Crystal record: Fe3Co2Ga (C2/m)

This crystal was built from Co5Ga (C2/m) by replacing 60% of the Co by Fe in an ordered pattern.

Our DFT code relaxed the cell in r2SCAN, with our DFT code's soft PAW datasets, plane waves to 500 eV, Gaussian smearing of 0.1 eV. A copy was also relaxed with the hybrid HSE06 (our DFT code) and PBEsol (our DFT code).

Computing times, on virtual CPUs of a shared AMD EPYC server
Method | k-points | One run
r2SCAN (our DFT code) | 11×11×7 | 2.5 min on 2 CPUs
r2SCAN (VASP) | 11×11×7 | not given
PBEsol (our DFT code) | 11×11×7 | 2.1 min on 1 CPU
v2-sregTM (VASP) | 11×11×7 | not given
r2SCAN (our DFT code, second run) | 11×11×7 | 75 s on 2 CPUs
HSE06 (our DFT code) | 9×9×6 | 2 min on 8 CPUs
PBEsol+DMFT (w2dynamics) | 10×10×10 | not given
One run is the wall time to compute the 6-atom cell from scratch, at fixed geometry with those k-points, plus any analysis of its bands, orbitals and charges, which differs between methods. DMFT's k-points and times are for primitive cells, which can have fewer atoms, and one run covers its bands and all the iterations of its loop.

The cell's proportions changed by 35% as it relaxed. r2SCAN tends to overstate a metal's moments. HSE06 tends to make a metal's bands too wide and its moments too large, so a GGA is often nearer to measurement. The density of states is a broadened average over interpolated bands, and can be 20% or more from the value at the Fermi level itself. Bulk Fe3Co2Ga was computed with parallel spins. At its relaxed geometry under PBEsol, the lower of two antiparallel starts ends about 115 meV per magnetic atom higher, and no other order was tried.

The crystal is monoclinic (C2/m). Its primitive cell in POSCAR format:
Fe3Co2Ga
1.0
4.269 -2.011 -0.5347
4.269 2.011 -0.5347
-2.3246 0 4.4174
Fe Co Ga
3 2 1
Direct
0 0 0
0.3423 0.3423 0.6626
0.6577 0.6577 0.3374
0.3255 0.3255 0.1483
0.6745 0.6745 0.8517
0 0 0.5

Formation energy (eV/atom): r2SCAN gives −0.132, HSE06 gives −0.243, PBEsol gives −0.084
Spin moment per atom (μB): r2SCAN gives 1.97, HSE06 gives 2.13, PBEsol gives 1.65
Volume per atom (Å³): r2SCAN gives 11.81, HSE06 gives 12.37, PBEsol gives 11.20
Density of states within 0.4 eV of E_F (states/eV per atom): r2SCAN gives 0.58, HSE06 gives 0.32, PBEsol gives 0.86

It has no band gap in r2SCAN, and the states at the Fermi level are mainly Fe d and Co d. It has none in HSE06 either. Dynamical mean-field theory (PBEsol+DMFT in w2dynamics; U = 7.3 eV and J = 0.88 eV on Co d; U = 6.6 eV and J = 0.82 eV on Fe d) describes the paramagnet at 600 K. Such results depend on U and J. The paramagnet is a bad metal, in which d electrons of Fe scatter too strongly to form quasiparticles, so it has no mass enhancement. It has unscreened d moments of up to 2.2 μB.

At 0 K, the machine-learned potential MACE-MPA-0 finds no imaginary vibration in a supercell of 48 atoms.